Relaxed structures: Al6As4SbP

Films of Al6As4SbP with (010) faces were cut to different thicknesses. Each has the bulk's composition, and bare surfaces. Indices refer to the conventional cell of the ordered crystal (Cm). The in-plane lattice was held at the bulk's, and all atoms relaxed.

The (010) surface of Al6As4SbP (Cm), 6.1 Å film, relaxed in PBE (GPAW):
12
Lattice="7.07 -0.0003 0 -2.344 6.6717 0 0 0 17.3376" pbc="T T F"
As 0.004 2.541 6.404
As 2.331 5.825 6.404
Al 6.831 0.169 6.935
Al 2.204 3.449 7.096
P 3.709 2.382 8.669
Al -1.003 3.041 8.669
Sb -0.968 5.696 8.669
Al 1.525 6.61 8.669
Al 2.204 3.449 10.242
Al 6.831 0.169 10.403
As 0.004 2.541 10.933
As 2.331 5.825 10.933

The (010) surface of Al6As4SbP (Cm), 12.3 Å film, relaxed in PBE (GPAW):
24
Lattice="7.07 -0.0003 0 -2.344 6.6717 0 0 0 23.4648" pbc="T T F"
As -0.038 2.571 6.348
As 2.276 5.857 6.435
Al 6.75 0.236 6.998
Al 2.092 3.509 7.206
Al 5.939 3.13 8.517
Al 3.745 0.026 8.613
P 3.626 2.44 8.695
Sb -1.065 5.762 8.708
As 0.078 2.456 10.607
Al 2.463 3.26 10.682
As 2.441 5.788 10.729
Al -2.304 6.662 10.883
Al -1.132 3.326 12.582
As 3.613 2.452 12.736
Al 1.291 6.596 12.783
As -1.094 5.792 12.857
Sb 0.107 2.426 14.756
P 2.454 5.776 14.77
Al 2.573 3.361 14.852
Al 4.767 6.465 14.948
Al 3.264 0.173 16.259
Al 5.578 3.572 16.466
As 3.448 2.521 17.03
As -1.21 5.907 17.117

The (010) surface of Al6As4SbP (Cm), 18.4 Å film, relaxed in PBE (GPAW):
36
Lattice="7.07 -0.0003 0 -2.344 6.6717 0 0 0 29.5919" pbc="T T F"
As -0.066 2.594 6.353
As 2.244 5.875 6.439
Al 6.721 0.254 6.981
Al 2.067 3.525 7.209
Al 5.913 3.146 8.527
Al 3.722 0.04 8.625
P 3.6 2.456 8.704
Sb -1.089 5.778 8.678
As 0.05 2.476 10.622
Al 2.435 3.281 10.687
As 2.41 5.807 10.747
Al 0.009 0.008 10.839
Al -1.155 3.341 12.606
As 3.596 2.46 12.735
As -1.104 5.805 12.787
Al 1.265 6.613 12.816
Sb 0.049 2.469 14.796
Al 2.52 3.395 14.796
P 2.417 5.802 14.796
Al 4.715 6.505 14.796
As -1.104 5.805 16.805
Al 1.265 6.613 16.776
As 3.596 2.46 16.857
Al -1.155 3.341 16.986
Al 0.009 0.008 18.752
As 2.41 5.807 18.845
Al 2.435 3.281 18.905
As 0.05 2.476 18.97
P 3.6 2.456 20.888
Sb -1.089 5.778 20.914
Al 3.722 0.04 20.967
Al 5.913 3.146 21.065
Al 2.067 3.525 22.383
Al 6.721 0.254 22.611
As -0.066 2.594 23.239
As 2.244 5.875 23.152
